Orthorhombic La2AgCu3 from first principles

La2AgCu3 was derived from La2PdCu3 (Pmm2) by replacing Pd by Ag.

Method
The geometry is from r2SCAN (our DFT code, 500 eV cutoff) under symmetry constraints. Values from PBEsol (our DFT code) follow a separate relaxation.

Computing times, on virtual CPUs of a shared AMD EPYC server
Method | k-points | One run
r2SCAN (our DFT code) | 10×9×5 | 97 s on 1 CPU
PBEsol (our DFT code) | 10×9×5 | 71 s on 1 CPU
MS2 (VASP) | 10×9×5 | not given
SCAN+rVV10 (VASP) | 10×9×5 | not given
HSE06 (our DFT code) | 8×7×4 | 1.9 min on 4 CPUs
HSE03 (our DFT code) | 8×7×4 | 1.8 min on 4 CPUs
One run is the wall time to compute the 6-atom cell from scratch, at fixed geometry with those k-points, plus any analysis of its bands, orbitals and charges, which differs between methods.

The plasma energy is the unscreened one, from the bands' slopes on the Fermi surface, which was sampled on a fine grid of its own, and not on the k-mesh. It is not the plasmon's energy, which is shifted by transitions between bands. Among metals that have been measured, Drude fits to optical data mostly come within 10% of such values for simple and noble metals. They are up to about 40% lower for transition metals and their compounds, and lower still for strongly correlated ones. The mean over directions is a root mean square. The resistivity is only the part that phonons cause in a perfect, ordered crystal, by the Boltzmann equation with harmonic phonons and no thermal expansion. In tests, half of 74 compounds measured 1.1 to 2 times r2SCAN's value, or 1.2 to 2.1 times PBEsol's, in part from their defects. A quarter measured more, carbides often several times as much, and a few about a third less than was computed. The mean over directions is the inverse of the mean conductivity, and is near a polycrystal's value.

Structure
The crystal is orthorhombic (Pmm2). Its primitive cell in extended XYZ format, in Å:
6
Lattice="3.8473 0 0 0 4.3838 0 0 0 7.7347" pbc="T T T"
Cu 1.924 0 5.212
Cu 1.924 2.192 1.144
Cu 1.924 2.192 6.405
Ag 1.924 0 2.565
La 0 0 7.633
La 0 2.192 3.948

Properties
Formation energy (eV/atom): r2SCAN gives −0.209, PBEsol gives −0.179
Volume per atom (Å³): r2SCAN gives 21.74, PBEsol gives 20.85
Resistivity from phonons at 300 K (mean over directions), in μΩ cm: r2SCAN gives 25.0, PBEsol gives 25.0
Drude plasma energy (mean over directions), in eV: r2SCAN gives 4.70, PBEsol gives 4.68

It has no band gap in r2SCAN. It has none in HSE06 or HSE03 either.

Stability
At 0 K, r2SCAN finds no imaginary vibration in a supercell of 108 atoms.